Relaxed structures: InSc3Ag2

In InSc3Ag2, a fraction x of the Sc atoms was replaced by Ti. Every composition used one cell of 12 atoms with 6 of these sites, and the atoms and the lattice relaxed.

InSc3Ag2 (P4/mmm), relaxed in HSE06:
{"group": "P4/mmm", "cell": {"a": 3.47, "c": 10.457}, "sites": [["Ag", "2h", 0.5, 0.5, 0.1653], ["In", "1d", 0.5, 0.5, 0.5], ["Sc", "1a", 0, 0, 0], ["Sc", "2g", 0, 0, 0.3211]]}

InSc3Ag2 (P4/mmm), relaxed in HISS:
{"group": "P4/mmm", "cell": {"a": 3.476, "c": 10.411}, "sites": [["Ag", "2h", 0.5, 0.5, 0.166], ["In", "1d", 0.5, 0.5, 0.5], ["Sc", "1a", 0, 0, 0], ["Sc", "2g", 0, 0, 0.3217]]}

In2Sc5TiAg4 (I4/mmm), spin-polarized, relaxed in PBEsol:
{"group": "I4/mmm", "cell": {"a": 4.785, "c": 20.684}, "sites": [["Ag", "8g", 0, 0.5, 0.0781], ["In", "4d", 0, 0.5, 0.25], ["Sc", "2b", 0, 0, 0.5], ["Sc", "4e", 0, 0, 0.1564], ["Sc", "4e", 0, 0, 0.3401], ["Ti", "2a", 0, 0, 0]]}

In2Sc5TiAg4 (I4/mmm), spin-polarized, relaxed in HISS:
{"group": "I4/mmm", "cell": {"a": 4.926, "c": 20.545}, "sites": [["Ag", "8g", 0, 0.5, 0.0845], ["In", "4d", 0, 0.5, 0.25], ["Sc", "2b", 0, 0, 0.5], ["Sc", "4e", 0, 0, 0.1583], ["Sc", "4e", 0, 0, 0.3386], ["Ti", "2a", 0, 0, 0]]}

InScTi2Ag2 (I4mm), spin-polarized, relaxed in PBEsol:
{"group": "I4mm", "cell": {"a": 4.273, "c": 23.81}, "sites": [["Ag", "4b", 0, 0.5, 0.0804], ["Ag", "4b", 0, 0.5, 0.4169], ["In", "4b", 0, 0.5, 0.2529], ["Sc", "2a", 0, 0, 0.1618], ["Sc", "2a", 0, 0, 0.4989], ["Ti", "2a", 0, 0, 0.3391], ["Ti", "2a", 0, 0, 0.6635], ["Ti", "2a", 0, 0, 0.8376], ["Ti", "2a", 0, 0, 0.9989]]}

InScTi2Ag2 (I4mm), spin-polarized, relaxed in HSE06:
{"group": "I4mm", "cell": {"a": 4.341, "c": 24.304}, "sites": [["Ag", "4b", 0, 0.5, 0.0805], ["Ag", "4b", 0, 0.5, 0.4176], ["In", "4b", 0, 0.5, 0.2523], ["Sc", "2a", 0, 0, 0.1611], ["Sc", "2a", 0, 0, 0.4987], ["Ti", "2a", 0, 0, 0.3384], ["Ti", "2a", 0, 0, 0.6647], ["Ti", "2a", 0, 0, 0.8376], ["Ti", "2a", 0, 0, 0.9988]]}

InScTi2Ag2 (I4mm), spin-polarized, relaxed in HISS (doubtful):
{"group": "I4mm", "cell": {"a": 4.304, "c": 25.084}, "sites": [["Ag", "4b", 0, 0.5, 0.0811], ["Ag", "4b", 0, 0.5, 0.4184], ["In", "4b", 0, 0.5, 0.2512], ["Sc", "2a", 0, 0, 0.1597], ["Sc", "2a", 0, 0, 0.4999], ["Ti", "2a", 0, 0, 0.3379], ["Ti", "2a", 0, 0, 0.6646], ["Ti", "2a", 0, 0, 0.8371], ["Ti", "2a", 0, 0, 0.9994]]}

In2ScTi5Ag4 (I4/mmm), spin-polarized, relaxed in PBEsol:
{"group": "I4/mmm", "cell": {"a": 4.167, "c": 24.269}, "sites": [["Ag", "8g", 0, 0.5, 0.0837], ["In", "4d", 0, 0.5, 0.25], ["Sc", "2b", 0, 0, 0.5], ["Ti", "2a", 0, 0, 0], ["Ti", "4e", 0, 0, 0.1637], ["Ti", "4e", 0, 0, 0.3363]]}

In2ScTi5Ag4 (I4/mmm), spin-polarized, relaxed in HISS (doubtful):
{"group": "I4/mmm", "cell": {"a": 4.247, "c": 25.392}, "sites": [["Ag", "8g", 0, 0.5, 0.0819], ["In", "4d", 0, 0.5, 0.25], ["Sc", "2b", 0, 0, 0.5], ["Ti", "2a", 0, 0, 0], ["Ti", "4e", 0, 0, 0.1629], ["Ti", "4e", 0, 0, 0.3363]]}

InTi3Ag2 (P4/mmm), spin-polarized, relaxed in r2SCAN:
{"group": "P4/mmm", "cell": {"a": 2.908, "c": 12.638}, "sites": [["Ag", "2h", 0.5, 0.5, 0.1625], ["In", "1d", 0.5, 0.5, 0.5], ["Ti", "1a", 0, 0, 0], ["Ti", "2g", 0, 0, 0.3235]]}

InTi3Ag2 (P4/mmm), spin-polarized, relaxed in PBEsol:
{"group": "P4/mmm", "cell": {"a": 2.904, "c": 12.189}, "sites": [["Ag", "2h", 0.5, 0.5, 0.1631], ["In", "1d", 0.5, 0.5, 0.5], ["Ti", "1a", 0, 0, 0], ["Ti", "2g", 0, 0, 0.3257]]}

InTi3Ag2 (P4/mmm), spin-polarized, relaxed in HSE06:
{"group": "P4/mmm", "cell": {"a": 2.899, "c": 12.803}, "sites": [["Ag", "2h", 0.5, 0.5, 0.1624], ["In", "1d", 0.5, 0.5, 0.5], ["Ti", "1a", 0, 0, 0], ["Ti", "2g", 0, 0, 0.3238]]}
